Crystal record: MgZrMn4 (F-43m)

MgZrMn4 was derived from MgTiFe4 (F-43m) by replacing Ti by Zr, then replacing Fe by Mn.

Method
We optimised the atoms and lattice with plane-wave r2SCAN in our DFT code, keeping the symmetry. We then ran PBEsol+SOC (VASP) on the result. For comparison we relaxed it with the hybrid HSE06 (our DFT code) and PBEsol (our DFT code).

Computing times, on virtual CPUs of a shared AMD EPYC server
Method | k-points | One run
r2SCAN (our DFT code) | 10×10×10 | 36 s on 1 CPU
PBEsol (our DFT code) | 10×10×10 | 19 s on 1 CPU
PBEsol+SOC (VASP) | 10×10×10 | not given
r2SCAN+rVV10 (our DFT code) | 10×10×10 | 28 s on 1 CPU
MS0 (VASP) | 10×10×10 | not given
HSE06 (our DFT code) | 8×8×8 | 46 s on 6 CPUs
PBEsol+DMFT (w2dynamics) | 16×16×16 | not given
One run is the wall time to compute the 6-atom cell from scratch, at fixed geometry with those k-points, plus any analysis of its bands, orbitals and charges, which differs between methods. DMFT's k-points and times are for primitive cells, which can have fewer atoms, and one run covers its bands and all the iterations of its loop.

The properties listed below are for a state with no moment on Mn. The formation energy's elemental references include antiferromagnetic fcc Mn. HSE06 tends to make a metal's bands too wide and its moments too large, so a GGA is often nearer to measurement. The density of states is a broadened average over interpolated bands, and can be 20% or more from the value at the Fermi level itself.

Structure
The crystal is cubic (F-43m). Its primitive cell in extended XYZ format, in Å:
6
Lattice="0 3.4256 3.4256 3.4256 0 3.4256 3.4256 3.4256 0" pbc="T T T"
Mg 0 0 0
Zr 5.138 5.138 5.138
Mn 4.284 2.567 4.284
Mn 4.284 4.284 2.567
Mn 2.567 2.567 2.567
Mn 2.567 4.284 4.284

Stability
At 0 K, r2SCAN finds no imaginary vibration at the zone centre, though HSE06 finds it unstable against strain. In r2SCAN it is unstable against its elements.

Properties
Property | Method and value
Formation energy (eV/atom) | r2SCAN gives 0.284, PBEsol gives −0.052
Volume per atom (Å³) | r2SCAN gives 13.40, HSE06 gives 13.18, PBEsol gives 13.18
Bulk modulus (GPa) | PBEsol gives 196
Density of states at E_F (states/eV per atom) | r2SCAN gives 1.10, HSE06 gives 0.58, PBEsol gives 1.22, PBEsol+SOC gives 1.26
Shear modulus (GPa) | PBEsol gives 71
Debye temperature from elasticity (K) | PBEsol gives 450
Highest phonon at Γ (cm⁻¹) | r2SCAN gives 315, HSE06 gives 327, PBEsol gives 332

It has no band gap in r2SCAN, and the states at the Fermi level are mainly Mn d. It has none in HSE06 either. The machine-learned potential MACE-MPA-0 disagrees on the bulk modulus, giving 141 GPa. Dynamical mean-field theory (PBEsol+DMFT in w2dynamics; U = 6 eV and J = 0.76 eV on Mn d) describes the paramagnet at 600 K. Such results depend on U and J. The paramagnet is a Fermi liquid. It has a mass enhancement of 2.0 and unscreened d moments of up to 0.8 μB.